BaPrAlO4 (Cmcm)

This crystal was derived from BaLaFeO4 (I4mm) by replacing Fe by Al, then replacing La by Pr, then rearranging the Ba and Pr atoms into a pattern of space group Cmcm.

How was it computed?
VASP relaxed the cell in PBEsol, with PBE PAW potentials (O, Al, Ba_sv_GW, Pr), a 520 eV cutoff, Gaussian smearing of 0.02 eV. That geometry also served for the hybrid HSE06 (VASP). A copy was also relaxed with the machine-learned potential MACE-MPA-0.

Computing times, on virtual CPUs of a shared Intel Xeon server
Method | k-points | One run
PBEsol (VASP) | 5×5×5 | 3 min on 12 CPUs
r2SCAN (VASP) | 5×5×5 | 5.1 min on 16 CPUs
HSE06 (VASP) | 3×3×3 | 13 min on 16 CPUs
MACE-MPA-0 | n/a | under 1 s on 1 CPU
One run is the wall time to compute the 14-atom cell from scratch, at fixed geometry with those k-points, plus any analysis of its bands, orbitals and charges, which differs between methods.

A machine-learned potential finds that this structure, once disturbed, distorts and gains at least 5 meV per atom. PBEsol: Without U the 4f levels lie too near the Fermi level. HSE06: An open 4f shell can settle in one of several states. The spins were started parallel, and another order may lie lower.

Where are the atoms?
data_BaPrAlO4
_symmetry_space_group_name_H-M 'Cmcm'
_symmetry_Int_Tables_number 63
_cell_length_a 5.307
_cell_length_b 12.983
_cell_length_c 5.348
_cell_angle_alpha 90
_cell_angle_beta 90
_cell_angle_gamma 90
loop_
_atom_site_label
_atom_site_fract_x
_atom_site_fract_y
_atom_site_fract_z
O1 0 0.0663 0.25
O2 0 0.4021 0.25
O3 0.25 0.25 0
Al1 0 0.26 0.25
Ba1 0 0.6006 0.25
Pr1 0 0.1119 0.75

What is known of its stability?
At 0 K, MACE-MPA-0 finds it unstable, with imaginary vibration at the zone centre (down to 122i cm⁻¹). In PBEsol another ordering, of space group Fmm2, lies 5 meV/atom lower.

What does the calculation predict?
Property | PBEsol | HSE06 | MACE-MPA-0
Band gap (eV) | 0.00 | 3.75 | n/a
Formation energy (eV/atom) | −3.110 | n/a | −3.110
Spin moment per atom (μB) | 0.29 | 0.29 | n/a
Volume per atom (Å³) | 13.16 | n/a | 13.73

It has no band gap in PBEsol.